Relaxed structures: ZrPt6Sn

In ZrPt6Sn, one Sn atom in 4 was replaced by Si, Ga or Sb. All runs used one cell of 32 atoms, in which the atoms and the lattice relaxed.

Si substituting for Sn in ZrPt6Sn (P4/mmm), 1 in 4, relaxed in r2SCAN:
{"group": "I4/mmm", "cell": {"a": 7.986, "c": 16.212}, "sites": [["Pt", "8f", 0.25, 0.25, 0.25], ["Pt", "8h", 0.2238, 0.2238, 0], ["Pt", "16n", 0, 0.2478, 0.1311], ["Pt", "16n", 0, 0.2509, 0.3784], ["Si", "2a", 0, 0, 0], ["Sn", "2b", 0, 0, 0.5], ["Sn", "4c", 0, 0.5, 0], ["Zr", "4d", 0, 0.5, 0.25], ["Zr", "4e", 0, 0, 0.2543]]}

Si substituting for Sn in ZrPt6Sn (P4/mmm), 1 in 4, relaxed in PBEsol:
{"group": "I4/mmm", "cell": {"a": 7.942, "c": 16.102}, "sites": [["Pt", "8f", 0.25, 0.25, 0.25], ["Pt", "8h", 0.2275, 0.2275, 0], ["Pt", "16n", 0, 0.2473, 0.1303], ["Pt", "16n", 0, 0.2511, 0.3773], ["Si", "2a", 0, 0, 0], ["Sn", "2b", 0, 0, 0.5], ["Sn", "4c", 0, 0.5, 0], ["Zr", "4d", 0, 0.5, 0.25], ["Zr", "4e", 0, 0, 0.2538]]}

Si substituting for Sn in ZrPt6Sn (P4/mmm), 1 in 4, relaxed in HSE06:
{"group": "I4/mmm", "cell": {"a": 7.963, "c": 16.159}, "sites": [["Pt", "8f", 0.25, 0.25, 0.25], ["Pt", "8h", 0.2242, 0.2242, 0], ["Pt", "16n", 0, 0.2479, 0.1311], ["Pt", "16n", 0, 0.2509, 0.3784], ["Si", "2a", 0, 0, 0], ["Sn", "2b", 0, 0, 0.5], ["Sn", "4c", 0, 0.5, 0], ["Zr", "4d", 0, 0.5, 0.25], ["Zr", "4e", 0, 0, 0.2541]]}

Ga substituting for Sn in ZrPt6Sn (P4/mmm), 1 in 4, relaxed in r2SCAN:
{"group": "I4/mmm", "cell": {"a": 8.02, "c": 16.056}, "sites": [["Ga", "2a", 0, 0, 0], ["Pt", "8f", 0.25, 0.25, 0.25], ["Pt", "8h", 0.2439, 0.2439, 0], ["Pt", "16n", 0, 0.2476, 0.1267], ["Pt", "16n", 0, 0.2504, 0.3741], ["Sn", "2b", 0, 0, 0.5], ["Sn", "4c", 0, 0.5, 0], ["Zr", "4d", 0, 0.5, 0.25], ["Zr", "4e", 0, 0, 0.2504]]}

Ga substituting for Sn in ZrPt6Sn (P4/mmm), 1 in 4, relaxed in PBEsol:
{"group": "I4/mmm", "cell": {"a": 7.972, "c": 15.981}, "sites": [["Ga", "2a", 0, 0, 0], ["Pt", "8f", 0.25, 0.25, 0.25], ["Pt", "8h", 0.2442, 0.2442, 0], ["Pt", "16n", 0, 0.2476, 0.1268], ["Pt", "16n", 0, 0.2504, 0.3739], ["Sn", "2b", 0, 0, 0.5], ["Sn", "4c", 0, 0.5, 0], ["Zr", "4d", 0, 0.5, 0.25], ["Zr", "4e", 0, 0, 0.2504]]}

Ga substituting for Sn in ZrPt6Sn (P4/mmm), 1 in 4, relaxed in HSE06:
{"group": "I4/mmm", "cell": {"a": 8.0, "c": 16.001}, "sites": [["Ga", "2a", 0, 0, 0], ["Pt", "8f", 0.25, 0.25, 0.25], ["Pt", "8h", 0.2448, 0.2448, 0], ["Pt", "16n", 0, 0.2478, 0.1266], ["Pt", "16n", 0, 0.2503, 0.374], ["Sn", "2b", 0, 0, 0.5], ["Sn", "4c", 0, 0.5, 0], ["Zr", "4d", 0, 0.5, 0.25], ["Zr", "4e", 0, 0, 0.2501]]}

Sb substituting for Sn in ZrPt6Sn (P4/mmm), 1 in 4, relaxed in r2SCAN:
{"group": "I4/mmm", "cell": {"a": 8.044, "c": 16.169}, "sites": [["Pt", "8f", 0.25, 0.25, 0.25], ["Pt", "8h", 0.2496, 0.2496, 0.5], ["Pt", "16n", 0, 0.2502, 0.1275], ["Pt", "16n", 0, 0.2502, 0.3728], ["Sb", "2a", 0, 0, 0], ["Sn", "2b", 0, 0, 0.5], ["Sn", "4c", 0, 0.5, 0], ["Zr", "4d", 0, 0.5, 0.25], ["Zr", "4e", 0, 0, 0.2506]]}

Sb substituting for Sn in ZrPt6Sn (P4/mmm), 1 in 4, relaxed in PBEsol:
{"group": "I4/mmm", "cell": {"a": 7.997, "c": 16.083}, "sites": [["Pt", "8f", 0.25, 0.25, 0.25], ["Pt", "8h", 0.2497, 0.2497, 0.5], ["Pt", "16n", 0, 0.2502, 0.1276], ["Pt", "16n", 0, 0.2502, 0.3726], ["Sb", "2a", 0, 0, 0], ["Sn", "2b", 0, 0, 0.5], ["Sn", "4c", 0, 0.5, 0], ["Zr", "4d", 0, 0.5, 0.25], ["Zr", "4e", 0, 0, 0.2506]]}

Sb substituting for Sn in ZrPt6Sn (P4/mmm), 1 in 4, relaxed in HSE06:
{"group": "I4/mmm", "cell": {"a": 8.021, "c": 16.108}, "sites": [["Pt", "8f", 0.25, 0.25, 0.25], ["Pt", "8h", 0.2497, 0.2497, 0], ["Pt", "16n", 0, 0.25, 0.1275], ["Pt", "16n", 0, 0.2503, 0.373], ["Sb", "2a", 0, 0, 0], ["Sn", "2b", 0, 0, 0.5], ["Sn", "4c", 0, 0.5, 0], ["Zr", "4d", 0, 0.5, 0.25], ["Zr", "4e", 0, 0, 0.2508]]}
